Crystal record: In7Sn3 (C2/m)

The starting structure is a calculated one from the Alexandria database (agm005535780).

Method
Structure relaxed by PBEsol in a DFT program. Relaxed separately: the hybrid HSE06, the machine-learned potential SevenNet-0 and r2SCAN.

Computing times, on virtual CPUs of a shared AMD EPYC server
Method | k-points | One run
PBEsol | 7×7×5 | 69 s on 1 CPU
r2SCAN | 7×7×5 | 78 s on 1 CPU
HSE06 | 7×7×5 | 44 s on 12 CPUs
HSEsol | 7×7×5 | 45 s on 12 CPUs
SevenNet-0 | n/a | under 1 s on 1 CPU
One run is the wall time to compute the 10-atom cell from scratch, at fixed geometry with those k-points, plus any analysis of its bands, orbitals and charges, which differs between methods.

PBEsol: This metal's shear constants change too much with the k-mesh or smearing to give. HSE06 tends to make a metal's bands too wide and its moments too large, so a GGA is often nearer to measurement. The density of states is a broadened average over interpolated bands, and can be 20% or more from the value at the Fermi level itself.

Structure
The crystal is monoclinic (C2/m). Its primitive cell in POSCAR format:
In7Sn3
1.0
8.1154 -2.4297 0.086
8.1154 2.4297 0.086
-0.8128 0 6.5704
In Sn
7 3
Direct
0 0 0
0.1998 0.1998 0.5994
0.8002 0.8002 0.4006
0.4002 0.4002 0.7029
0.5998 0.5998 0.2971
0.4014 0.4014 0.2004
0.5986 0.5986 0.7996
0 0 0.5
0.203 0.203 0.1051
0.797 0.797 0.8949

Stability
At 0 K, SevenNet-0 finds a vibration that is very soft or unstable.

Properties
Property | Method and value
Formation energy (eV/atom) | PBEsol gives −0.004, HSE06 gives 0.046, SevenNet-0 gives −0.008, r2SCAN gives 0.068
Volume per atom (Å³) | PBEsol gives 25.95, HSE06 gives 26.97, SevenNet-0 gives 27.72, r2SCAN gives 26.76
Bulk modulus (GPa) | SevenNet-0 gives 33
Density of states at E_F (states/eV per atom) | PBEsol gives 0.49, HSE06 gives 0.44, r2SCAN gives 0.46
Highest phonon at Γ (cm⁻¹) | PBEsol gives 113, SevenNet-0 gives 73, r2SCAN gives 108

It has no band gap in PBEsol, and the states at the Fermi level are mainly In p and Sn p. It has none in HSE06 or HSEsol either.